Relaxed structures: Li3UO4

Films of Li3UO4 with (100) faces were cut to different thicknesses. Each has the bulk's composition, and bare surfaces. The in-plane lattice was held at the bulk's, and all atoms relaxed.

Li3UO4 (I4/mmm), spin-polarized, relaxed in PBEsol+U:
{"group": "I4/mmm", "cell": {"a": 4.471, "c": 8.365}, "sites": [["Li", "2b", 0, 0, 0.5], ["Li", "4d", 0, 0.5, 0.25], ["O", "4c", 0, 0.5, 0], ["O", "4e", 0, 0, 0.2401], ["U", "2a", 0, 0, 0]]}

The (100) surface of Li3UO4 (I4/mmm), 4.4 Å film, spin-polarized, relaxed in PBEsol:
16
Lattice="4.4423 0 0 0 8.3771 0 0 0 15.218" pbc="T T F"
U 2.221 4.189 6.339
O 2.221 2.195 6.449
O 0 4.189 6.438
O 2.221 6.182 6.449
Li 2.221 0 6.673
Li 0 1.961 6.7
Li 0 6.416 6.7
O 0 0 6.839
O 2.221 4.189 8.379
Li 2.221 2.228 8.518
Li 0 4.189 8.545
Li 2.221 6.149 8.518
O 2.221 0 8.78
O 0 1.993 8.769
O 0 6.384 8.769
U 0 0 8.879

The (100) surface of Li3UO4 (I4/mmm), 4.4 Å film, spin-polarized, relaxed in PBEsol+U:
16
Lattice="4.4707 0 0 0 8.3647 0 0 0 15.218" pbc="T T F"
U 2.235 4.182 6.347
O 0 4.182 6.415
O 2.235 2.184 6.451
O 2.235 6.181 6.451
Li 2.235 0 6.665
Li 0 1.955 6.689
Li 0 6.41 6.689
O 0 0 6.816
O 2.235 4.182 8.402
Li 2.235 2.228 8.529
Li 2.235 6.137 8.529
Li 0 4.182 8.553
O 2.235 0 8.803
O 0 1.998 8.767
O 0 6.366 8.767
U 0 0 8.871

The (100) surface of Li3UO4 (I4/mmm), 6.7 Å film, spin-polarized, relaxed in PBEsol:
24
Lattice="4.4423 0 0 0 8.3771 0 0 0 17.436" pbc="T T F"
O 2.221 2.219 6.523
O 0 4.189 6.491
U 2.221 4.189 6.499
O 2.221 6.158 6.523
Li 2.221 0 6.6
O 0 0 6.686
Li 0 2.043 6.7
Li 0 6.334 6.7
U 0 0 8.718
O 2.221 0 8.718
O 0 2.063 8.718
Li 2.221 2.112 8.718
Li 0 4.189 8.718
O 2.221 4.189 8.718
O 0 6.314 8.718
Li 2.221 6.265 8.718
O 0 0 10.75
Li 0 2.043 10.736
Li 0 6.334 10.736
Li 2.221 0 10.836
O 2.221 2.219 10.913
O 0 4.189 10.946
U 2.221 4.189 10.937
O 2.221 6.158 10.913

The (100) surface of Li3UO4 (I4/mmm), 6.7 Å film, spin-polarized, relaxed in PBEsol+U:
24
Lattice="4.4707 0 0 0 8.3647 0 0 0 17.436" pbc="T T F"
O 0 4.182 6.405
O 2.235 2.239 6.497
U 2.235 4.182 6.496
O 2.235 6.126 6.497
O 0 0 6.642
Li 2.235 0 6.593
Li 0 2.02 6.694
Li 0 6.345 6.694
U 0 0 8.718
O 2.235 0 8.718
O 0 2.122 8.718
Li 2.235 2.099 8.718
Li 0 4.182 8.718
O 2.235 4.182 8.718
O 0 6.243 8.718
Li 2.235 6.266 8.718
Li 0 2.02 10.742
Li 0 6.345 10.742
O 0 0 10.795
Li 2.235 0 10.843
O 2.235 2.239 10.939
U 2.235 4.182 10.94
O 2.235 6.126 10.939
O 0 4.182 11.031

The (100) surface of Li3UO4 (I4/mmm), 8.9 Å film, spin-polarized, relaxed in PBEsol:
32
Lattice="4.4423 0 0 0 8.3771 0 0 0 19.654" pbc="T T F"
U 2.221 4.189 6.434
O 2.221 2.219 6.494
O 0 4.189 6.491
O 2.221 6.158 6.494
Li 2.221 0 6.622
O 0 0 6.733
Li 0 1.998 6.701
Li 0 6.379 6.701
O 2.221 4.189 8.616
O 2.221 0 8.74
O 0 2.025 8.746
Li 2.221 2.091 8.712
Li 0 4.189 8.659
Li 2.221 6.286 8.712
O 0 6.352 8.746
U 0 0 8.788
Li 0 2.097 10.942
O 2.221 2.163 10.908
O 0 4.189 10.914
U 2.221 4.189 10.866
O 2.221 6.214 10.908
Li 0 6.28 10.942
O 0 0 11.038
Li 2.221 0 10.995
O 2.221 4.189 12.921
Li 2.221 2.191 12.953
Li 0 4.189 13.032
Li 2.221 6.186 12.953
U 0 0 13.22
O 2.221 0 13.163
O 0 1.969 13.16
O 0 6.408 13.16

The (100) surface of Li3UO4 (I4/mmm), 8.9 Å film, spin-polarized, relaxed in PBEsol+U:
32
Lattice="4.4707 0 0 0 8.3647 0 0 0 19.654" pbc="T T F"
O 0 4.182 6.433
U 2.235 4.182 6.429
O 2.235 2.227 6.455
O 2.235 6.137 6.455
Li 2.235 0 6.597
O 0 0 6.681
Li 0 1.987 6.675
Li 0 6.378 6.675
O 2.235 4.182 8.599
O 2.235 0 8.721
O 0 2.048 8.726
Li 2.235 2.086 8.739
Li 0 4.182 8.668
O 0 6.317 8.726
Li 2.235 6.279 8.739
U 0 0 8.765
Li 0 2.097 10.915
O 2.235 2.134 10.928
O 0 4.182 10.933
U 2.235 4.182 10.89
O 2.235 6.23 10.928
Li 0 6.268 10.915
Li 2.235 0 10.986
O 0 0 11.055
Li 2.235 2.196 12.979
O 2.235 4.182 12.973
Li 2.235 6.169 12.979
Li 0 4.182 13.057
U 0 0 13.225
O 2.235 0 13.221
O 0 1.955 13.199
O 0 6.41 13.199

The (100) surface of Li3UO4 (I4/mmm), 11.1 Å film, spin-polarized, relaxed in PBEsol:
40
Lattice="4.4423 0 0 0 8.3771 0 0 0 21.8721" pbc="T T F"
O 2.221 2.217 6.515
O 0 4.189 6.5
U 2.221 4.189 6.475
O 2.221 6.16 6.515
Li 2.221 0 6.591
O 0 0 6.689
Li 0 2.016 6.689
Li 0 6.361 6.689
U 0 0 8.74
O 2.221 0 8.746
O 0 2.031 8.735
Li 2.221 2.109 8.72
Li 0 4.189 8.691
O 2.221 4.189 8.667
O 0 6.346 8.735
Li 2.221 6.268 8.72
O 0 0 10.936
Li 2.221 0 10.936
Li 0 2.119 10.936
O 2.221 2.2 10.936
O 0 4.189 10.936
U 2.221 4.189 10.936
O 2.221 6.177 10.936
Li 0 6.258 10.936
U 0 0 13.132
O 2.221 0 13.126
O 0 2.031 13.137
O 0 6.346 13.137
Li 2.221 2.109 13.152
Li 0 4.189 13.181
O 2.221 4.189 13.205
Li 2.221 6.268 13.152
O 0 0 15.183
Li 0 2.016 15.183
Li 0 6.361 15.183
Li 2.221 0 15.281
O 2.221 2.217 15.357
O 0 4.189 15.372
U 2.221 4.189 15.397
O 2.221 6.16 15.357

The (100) surface of Li3UO4 (I4/mmm), 11.1 Å film, spin-polarized, relaxed in PBEsol+U:
40
Lattice="4.4707 0 0 0 8.3647 0 0 0 21.8721" pbc="T T F"
O 0 4.182 6.414
O 2.235 2.23 6.471
U 2.235 4.182 6.46
O 2.235 6.135 6.471
O 0 0 6.633
Li 2.235 0 6.565
Li 0 2 6.659
Li 0 6.365 6.659
O 2.235 4.182 8.648
U 0 0 8.718
O 2.235 0 8.725
O 0 2.063 8.704
Li 2.235 2.099 8.723
Li 0 4.182 8.702
O 0 6.302 8.704
Li 2.235 6.266 8.723
O 0 0 10.936
Li 2.235 0 10.936
Li 0 2.11 10.936
O 2.235 2.195 10.936
O 0 4.182 10.936
U 2.235 4.182 10.936
O 2.235 6.17 10.936
Li 0 6.255 10.936
O 2.235 0 13.147
Li 2.235 2.099 13.149
Li 2.235 6.266 13.149
U 0 0 13.154
O 0 2.063 13.168
Li 0 4.182 13.17
O 2.235 4.182 13.224
O 0 6.302 13.168
O 0 0 15.239
Li 0 2 15.213
Li 0 6.365 15.213
Li 2.235 0 15.307
O 2.235 2.23 15.401
U 2.235 4.182 15.412
O 2.235 6.135 15.401
O 0 4.182 15.459
